Relaxed structures: InGaO3

In InGaO3, every In atom was replaced by Y, La or Bi. Each began in the structure of InGaO3, and the atoms and the lattice relaxed within its symmetry.

BiGaO3 (R-3c), held on the lattice of InGaO3, relaxed in PBE (VASP):
{"group": "R-3c", "cell": {"a": 5.39, "c": 13.407}, "sites": [["Bi", "6a", 0, 0, 0.25], ["Ga", "6b", 0, 0, 0], ["O", "18e", 0, 0.4288, 0.75]]}
